Relaxed structures: Mg2Zn3O5

One point defect at a time was put into Mg2Zn3O5: Zn vacancy (site 1 of 2); Mg-on-Zn antisite (site 1 of 2). The perfect cell has 50 atoms. Its lattice was held, and the atoms relaxed.

A neutral Zn vacancy (site 1 of 2) in Mg2Zn3O5 (I-4m2), 50-atom cell, spin-polarized, relaxed in PBEsol (VASP):
49
Lattice="-6.4741 3.237 0 -3.237 -6.4741 0 4.8556 1.6185 11.3242" pbc="T T T"
Zn -4.873 -4.849 0.016
Zn -8.075 -1.625 0.016
Zn -4.854 -1.63 0.01
Zn -4.857 1.63 0.01
O -6.463 -1.445 1.014
O -3.248 1.445 1.014
O -3.237 -4.856 1.101
O -3.224 -1.648 1.112
O -6.487 1.648 1.112
Zn -3.233 -3.252 2.274
Zn -6.457 0.008 2.255
Zn -3.254 -0.008 2.255
Zn -0.004 0.015 2.274
O -1.584 -3.221 3.386
O -4.856 0 3.399
O -1.653 -0.016 3.386
O -4.649 -3.245 3.516
O -5.062 3.245 3.516
Mg -1.621 -4.842 4.519
Mg -4.858 -1.62 4.52
Mg -1.619 -1.619 4.527
Mg -4.853 1.62 4.52
Mg -1.616 1.605 4.519
O -6.475 -1.614 5.669
O -3.229 -1.598 5.684
O -0.008 -1.639 5.684
O -3.236 1.614 5.669
O 0 1.619 5.698
Mg -3.242 -3.229 6.8
Mg -0.005 -3.247 6.811
Mg -3.232 0.01 6.811
Mg 0.005 -0.008 6.8
Mg -3.237 3.237 6.789
O -1.624 -3.237 7.936
O -4.856 0 7.928
O -1.613 0 7.936
O 1.625 -0.002 7.928
O -1.625 3.239 7.928
Zn -4.848 -1.616 9.051
Zn -1.619 -1.619 9.061
Zn 1.611 -1.621 9.051
Zn -1.62 1.622 9.055
Zn 1.62 1.615 9.055
O -3.241 -1.617 10.194
O 0.004 -1.62 10.194
O -3.247 1.618 10.18
O 0 1.619 10.181
O 3.247 1.619 10.18
Zn 3.237 0 11.305

A neutral Mg-on-Zn antisite (site 1 of 2) in Mg2Zn3O5 (I-4m2), 50-atom cell, relaxed in PBEsol (VASP):
50
Lattice="-6.4741 3.237 0 -3.237 -6.4741 0 4.8556 1.6185 11.3242" pbc="T T T"
Zn -4.855 -4.866 -0.001
Zn -8.093 -1.608 -0.001
Zn -1.619 -1.619 0.005
O -3.237 -4.856 1.135
O -6.474 -1.616 1.128
O -3.239 -1.623 1.134
O -6.472 1.623 1.134
O -3.237 1.616 1.128
Mg -6.474 -3.237 2.238
Zn -3.245 -3.239 2.279
Zn -6.474 0 2.262
Zn -3.237 0 2.262
Zn 0.008 0.002 2.279
O -4.877 -3.237 3.398
O -1.619 -3.24 3.407
O -4.856 0 3.406
O -1.618 0.003 3.407
O -4.834 3.237 3.398
Mg -1.622 -4.861 4.525
Mg -4.85 -1.622 4.523
Mg -1.619 -1.619 4.52
Mg -4.861 1.622 4.523
Mg -1.615 1.624 4.525
O -6.473 -1.618 5.662
O -3.234 -1.619 5.664
O -0.003 -1.618 5.664
O -3.238 1.618 5.662
O 0 1.619 5.667
Mg -3.235 -3.236 6.806
Mg 0 -3.237 6.804
Mg -3.237 0 6.804
Mg -0.002 -0.001 6.806
Mg -3.237 3.237 6.803
O -1.617 -3.236 7.921
O -4.856 0 7.92
O -1.62 -0.001 7.921
O 1.618 -0.001 7.918
O -1.618 3.238 7.918
Zn -4.853 -1.619 9.058
Zn -1.619 -1.619 9.062
Zn 1.616 -1.618 9.058
Zn -1.621 1.62 9.055
Zn 1.621 1.617 9.055
O -3.237 -1.617 10.197
O 0 -1.62 10.197
O -3.239 1.623 10.19
O 0 1.619 10.185
O 3.239 1.614 10.19
Zn -0.002 0.007 11.321
Zn 0.002 3.23 11.321
